Relaxed structures: HfZr3N4

In HfZr3N4, one N atom in 16 (next to 6 Zr) was replaced by B, C or O. All runs used one cell of 32 atoms, in which the atoms and the lattice relaxed.

B substituting for N (next to 6 Zr) in HfZr3N4 (Pm-3m), 1 in 16, relaxed in PBEsol (VASP):
{"group": "Im-3m", "cell": {"a": 9.113}, "sites": [["B", "2a", 0, 0, 0], ["Hf", "8c", 0.25, 0.25, 0.25], ["N", "6b", 0, 0, 0.5], ["N", "24h", 0, 0.2514, 0.2514], ["Zr", "12d", 0, 0.25, 0.5], ["Zr", "12e", 0, 0, 0.2511]]}

C substituting for N (next to 6 Zr) in HfZr3N4 (Pm-3m), 1 in 16, relaxed in PBEsol (VASP):
{"group": "Im-3m", "cell": {"a": 9.092}, "sites": [["C", "2a", 0, 0, 0], ["Hf", "8c", 0.25, 0.25, 0.25], ["N", "6b", 0, 0, 0.5], ["N", "24h", 0, 0.2505, 0.2505], ["Zr", "12d", 0, 0.25, 0.5], ["Zr", "12e", 0, 0, 0.2489]]}

O substituting for N (next to 6 Zr) in HfZr3N4 (Pm-3m), 1 in 16, relaxed in PBEsol (VASP):
{"group": "Im-3m", "cell": {"a": 9.08}, "sites": [["Hf", "8c", 0.25, 0.25, 0.25], ["N", "6b", 0, 0, 0.5], ["N", "24h", 0, 0.2488, 0.2488], ["O", "2a", 0, 0, 0], ["Zr", "12d", 0, 0.25, 0.5], ["Zr", "12e", 0, 0, 0.2591]]}
